Orthorhombic K2CoC2O6 from first principles

The starting structure is that of K2CuC2O6 (Fdd2), with Cu replaced by Co.

VASP relaxed the atoms and the lattice in PBE+U, with PBE PAW potentials (C, O, K_sv, Co), a 520 eV cutoff, Gaussian smearing of 0.05 eV, U = 3.32 eV on Co d and 4×4×4 k-points along the computed cell's own vectors. r2SCAN was run once at that geometry, with no U, from the same starting spins. The spins are collinear and spin–orbit coupling is left out, so no moment has an orbital part. An atom's moment is the part within a sphere round it, so the atoms' moments needn't add up to the cell's. In a test, such moments on V to Ni lay typically 0.2 to 0.4 μB from measured ordered moments. In a test, a search of spin orders like the one below ended with antiparallel spins for three in four known antiferromagnets, and with parallel ones for seven in eight ferromagnets.

Computing times, on virtual CPUs of a shared server
Method | k-points | Work | Runs | Total CPU time
PBE+U (VASP) | 4×4×4 | 1 cell of 22 atoms, relaxed | 5 | 4.1 h
r2SCAN (VASP) | 4×4×4 | 1 cell of 22 atoms, fixed geometry | 1 | 3.4 h
A total includes any relaxation, mostly from another method's geometry, and further runs for band edges, spin states, other properties or references, whose cells and meshes can differ.

The PBE+U formation energy is against the pure elements, each relaxed by the same method but with no U on Co. It includes the fitted corrections of Wang et al. (2021) that the Materials Project uses: −0.687 eV for each O and −1.638 eV for each Co. In a test on known compounds, such values lay typically 0.05 eV per atom from measured enthalpies, and over 0.18 in one case of ten. It doesn't show whether the crystal is stable against other compounds.

Net spin moment of the 22-atom cell: PBE+U gives 6.00 μB, r2SCAN gives 6.00 μB
Formation energy: PBE+U gives −1.917 eV/atom
Volume: PBE+U gives 15.60 Å³ per atom

In PBE+U the state given has parallel spins, and a gap at the computed k-points. Its spins started with sizes of 4 μB on Co. The crystal was first relaxed from a start with parallel spins, and one other pattern of signs was then tried at that geometry. The first state is the one given. The other had antiparallel spins that cancel, and lay 1 meV per atom of Co above it. So small a difference leaves the true order open. The relaxation kept the symmetry of the atoms and their starting spins. Any distortions of under 0.02 Å were then averaged out.

The crystal is orthorhombic (Fdd2). Its 22-atom cell in JSON:
{"lattice_angstrom": [[0.0, 0.0, 6.6571], [-5.9361, 0.0, -3.3285], [0.0, -8.6874, -3.3285]], "species": ["C", "C", "C", "C", "O", "O", "O", "O", "O", "O", "O", "O", "O", "O", "O", "O", "K", "K", "K", "K", "Co", "Co"], "fractional": [[0.7462, 0.1475, 0.7406], [0.8581, 0.8525, 0.2594], [0.3487, 0.3525, 0.2406], [0.7556, 0.6475, 0.7594], [0.9577, 0.1525, 0.7835], [0.0217, 0.8475, 0.2165], [0.5552, 0.3475, 0.2835], [0.9242, 0.6525, 0.7165], [0.6422, 0.1878, 0.6005], [0.8539, 0.8122, 0.3995], [0.2043, 0.3122, 0.1005], [0.7917, 0.6878, 0.8995], [0.6401, 0.0907, 0.8463], [0.7031, 0.9093, 0.1537], [0.2994, 0.4093, 0.3463], [0.5438, 0.5907, 0.6537], [0.2011, 0.1154, 0.6235], [0.4622, 0.8846, 0.3765], [0.8357, 0.3846, 0.1235], [0.3276, 0.6154, 0.8765], [0.9146, 0.0, 0.0], [0.6646, 0.5, 0.5]]}

Spin moments in μB, in the same order of atoms:
PBE+U: 0.00 0.00 0.00 0.00 0.04 0.04 0.04 0.04 0.02 0.02 0.02 0.02 0.05 0.05 0.05 0.05 0.00 0.00 0.00 0.00 2.68 2.68
r2SCAN: 0.00 0.00 0.00 0.00 0.05 0.05 0.05 0.05 0.03 0.03 0.03 0.03 0.06 0.06 0.06 0.06 0.00 0.00 0.00 0.00 2.66 2.66